Crystal record: SnGeSi4 (P-1)

SnGeSi4 was built from GeSi2 (C2/m; itself made from Si by substitution) by replacing 50% of the Ge by Sn in an ordered pattern.

Method
We optimised the atoms and lattice with plane-wave PBEsol in our DFT code, keeping the symmetry. We then ran the hybrid HSE06 (VASP) and r2SCAN (our DFT code) on the result. For comparison we relaxed it with the machine-learned potential PET-OMat-S.

Computing times, on virtual CPUs of a shared Intel Xeon (Granite Rapids) server
Method | k-points | One run
PBEsol (our DFT code) | 5×5×4 | 2.7 min on 1 CPU
r2SCAN (our DFT code) | 5×5×4 | 2.2 min on 1 CPU
HSE06 (VASP) | 3×3×3 | not given
PET-OMat-S | n/a | under 1 s on 1 CPU
One run is the wall time to compute the 12-atom cell from scratch, at fixed geometry with those k-points, plus any analysis of its bands, orbitals and charges, which differs between methods.

The HSE06 k-mesh misses a band edge, which was reached by a step of 0.09 eV along the PBEsol bands.

Properties
Property | Method and value
Band gap (eV) | PBEsol gives 0.38, HSE06 gives 1.01, r2SCAN gives 0.65
Formation energy (eV/atom) | PBEsol gives 0.054, PET-OMat-S gives 0.062
Volume per atom (Å³) | PBEsol gives 22.50, PET-OMat-S gives 23.08
Bulk modulus (GPa) | PET-OMat-S gives 71
Harmonic-mean hole mass (m_e) | PBEsol gives 0.16, r2SCAN gives 0.17

In PBEsol the gap is indirect; the valence edge is mainly Si p and Sn p.

Stability
At 0 K, PBEsol finds no imaginary vibration at the zone centre. In PBEsol it is unstable against its elements.

Structure
The crystal is triclinic (P-1). Its primitive cell in fractional coordinates:
a, b, c = 6.904, 6.91, 6.92 Å; α, β, γ = 80.35°, 99.51°, 60.1°
Si 0.4554 0.3722 0.9342
Si 0.9816 0.8533 0.4597
Si 0.1877 0.3166 0.0658
Si 0.6881 0.8293 0.5692
Si 0.8119 0.6707 0.9308
Si 0.3123 0.1834 0.4342
Si 0.5184 0.6467 0.0403
Si 0.0446 0.1278 0.5658
Sn 0.6483 0.5205 0.4338
Sn 0.8517 0.9795 0.0662
Ge 0.1668 0.0248 0.9319
Ge 0.3332 0.4752 0.5681